Relaxed structures: SrOs2O6

In SrOs2O6, a fraction x of the Os atoms was replaced by Fe. Every composition used one cell of 9 atoms with 2 of these sites, and the atoms and the lattice relaxed.

SrOs2O6 (P-31m), relaxed in r2SCAN (VASP):
{"group": "P-31m", "cell": {"a": 5.329, "c": 5.129}, "sites": [["O", "6k", 0, 0.3805, 0.2997], ["Os", "2d", "1/3", "2/3", 0.5], ["Sr", "1a", 0, 0, 0]]}

SrOs2O6 (P-31m), relaxed in HSEsol (VASP):
{"group": "P-31m", "cell": {"a": 5.282, "c": 5.092}, "sites": [["O", "6k", 0, 0.3811, 0.3011], ["Os", "2d", "1/3", "2/3", 0.5], ["Sr", "1a", 0, 0, 0]]}

SrFeOsO6 (P312), spin-polarized, relaxed in PBEsol (VASP) (doubtful):
{"group": "P312", "cell": {"a": 5.078, "c": 5.24}, "sites": [["Fe", "1d", "1/3", "2/3", 0.5], ["O", "6l", 0.0079, 0.3866, 0.303], ["Os", "1f", "2/3", "1/3", 0.5], ["Sr", "1a", 0, 0, 0]]}

SrFeOsO6 (P312), spin-polarized, relaxed in HSEsol (VASP) (doubtful):
{"group": "P312", "cell": {"a": 5.037, "c": 5.277}, "sites": [["Fe", "1d", "1/3", "2/3", 0.5], ["O", "6l", 0.0143, 0.387, 0.3049], ["Os", "1f", "2/3", "1/3", 0.5], ["Sr", "1a", 0, 0, 0]]}

SrFe2O6 (P-31m), spin-polarized, not the ground state, relaxed in PBEsol (VASP):
{"group": "P-31m", "cell": {"a": 4.862, "c": 5.399}, "sites": [["Fe", "2d", "1/3", "2/3", 0.5], ["O", "6k", 0, 0.38, 0.3084], ["Sr", "1a", 0, 0, 0]]}
